Ti2VNb2Cr2 (C2/m)

This crystal was modelled from Ti3Nb2Mo2 (C2/m) by replacing Mo by Cr, then replacing 33.3% of the Ti by V in an ordered pattern.

r2SCAN: meta-GGA DFT (our DFT code), gave the structure
HSE06: hybrid DFT (our DFT code), relaxed for itself
PBEsol: plane-wave DFT (our DFT code), relaxed for itself
MACE-MPA-0: machine-learned potential, relaxed for itself

Computing times, on virtual CPUs of a shared AMD EPYC server
Method | k-points | One run
r2SCAN (our DFT code) | 14×14×6 | 3 min on 1 CPU
r2SCAN (GPAW) | 14×14×6 | not given
PBEsol (our DFT code) | 14×14×6 | 83 s on 1 CPU
r2SCAN (our DFT code, second run) | 14×14×6 | 1.9 min on 2 CPUs
mBEEF (VASP) | 14×14×6 | not given
HSE06 (our DFT code) | 11×11×5 | 75 s on 8 CPUs
MACE-MPA-0 | n/a | under 1 s on 1 CPU
One run is the wall time to compute the 7-atom cell from scratch, at fixed geometry with those k-points, plus any analysis of its bands, orbitals and charges, which differs between methods.

The properties listed below are for a state with no moment on Cr. HSE06 tends to make a metal's bands too wide and its moments too large, so a GGA is often nearer to measurement. The density of states is a broadened average over interpolated bands, and can be 20% or more from the value at the Fermi level itself.

data_Ti2VNb2Cr2
_symmetry_space_group_name_H-M 'C2/m'
_symmetry_Int_Tables_number 12
_cell_length_a 9.656
_cell_length_b 3.08
_cell_length_c 7.156
_cell_angle_alpha 90
_cell_angle_beta 99
_cell_angle_gamma 90
loop_
_atom_site_label
_atom_site_fract_x
_atom_site_fract_y
_atom_site_fract_z
V1 0 0 0
Ti1 0.4168 0 0.2702
Nb1 0.1447 0 0.4062
Cr1 0.7101 0 0.1181

At 0 K, PBEsol finds no imaginary vibration at the zone centre. In r2SCAN it is unstable against its elements.

Formation energy (eV/atom): r2SCAN gives 0.176, HSE06 gives 0.402, PBEsol gives 0.086, MACE-MPA-0 gives 0.078
Volume per atom (Å³): r2SCAN gives 15.01, HSE06 gives 14.94, PBEsol gives 14.60, MACE-MPA-0 gives 15.29
Bulk modulus (GPa): MACE-MPA-0 gives 157
Density of states within 0.4 eV of E_F (states/eV per atom): r2SCAN gives 1.28, HSE06 gives 0.89, PBEsol gives 1.34

It has no band gap in r2SCAN, and the states at the Fermi level are mainly Ti d, Cr d and Nb d. It has none in HSE06 either.